Relaxed structures: BaAu5

In BaAu5, every Ba atom was replaced by K, Ca, Sr or Eu. Each began in the structure of BaAu5, and the atoms and the lattice relaxed within its symmetry.

BaAu5 (P6/mmm), relaxed in PBEsol (VASP):
{"group": "P6/mmm", "cell": {"a": 5.712, "c": 4.532}, "sites": [["Au", "2c", "1/3", "2/3", 0], ["Au", "3g", 0, 0.5, 0.5], ["Ba", "1a", 0, 0, 0]]}

BaAu5 (P6/mmm), relaxed in r2SCAN+D3(BJ) (GPAW):
{"group": "P6/mmm", "cell": {"a": 5.794, "c": 4.578}, "sites": [["Au", "2c", "1/3", "2/3", 0], ["Au", "3g", 0, 0.5, 0.5], ["Ba", "1a", 0, 0, 0]]}

BaAu5 (P6/mmm), relaxed in vdW-DF2 (SIESTA):
{"group": "P6/mmm", "cell": {"a": 6.045, "c": 4.868}, "sites": [["Au", "2c", "1/3", "2/3", 0], ["Au", "3g", 0, 0.5, 0.5], ["Ba", "1a", 0, 0, 0]]}

KAu5 (P6/mmm), relaxed in PBEsol (VASP):
{"group": "P6/mmm", "cell": {"a": 5.674, "c": 4.469}, "sites": [["Au", "2c", "1/3", "2/3", 0], ["Au", "3g", 0, 0.5, 0.5], ["K", "1a", 0, 0, 0]]}

CaAu5 (P6/mmm), relaxed in PBEsol (VASP):
{"group": "P6/mmm", "cell": {"a": 5.489, "c": 4.617}, "sites": [["Au", "2c", "1/3", "2/3", 0], ["Au", "3g", 0, 0.5, 0.5], ["Ca", "1a", 0, 0, 0]]}

SrAu5 (P6/mmm), relaxed in r2SCAN+D3(BJ) (GPAW):
{"group": "P6/mmm", "cell": {"a": 5.62, "c": 4.662}, "sites": [["Au", "2c", "1/3", "2/3", 0], ["Au", "3g", 0, 0.5, 0.5], ["Sr", "1a", 0, 0, 0]]}

SrAu5 (P6/mmm), relaxed in vdW-DF2 (SIESTA):
{"group": "P6/mmm", "cell": {"a": 5.879, "c": 4.921}, "sites": [["Au", "2c", "1/3", "2/3", 0], ["Au", "3g", 0, 0.5, 0.5], ["Sr", "1a", 0, 0, 0]]}

CaAu5 (P6/mmm), held on the lattice of BaAu5, relaxed in PBEsol (VASP):
{"group": "P6/mmm", "cell": {"a": 5.712, "c": 4.532}, "sites": [["Au", "2c", "1/3", "2/3", 0], ["Au", "3g", 0, 0.5, 0.5], ["Ca", "1a", 0, 0, 0]]}
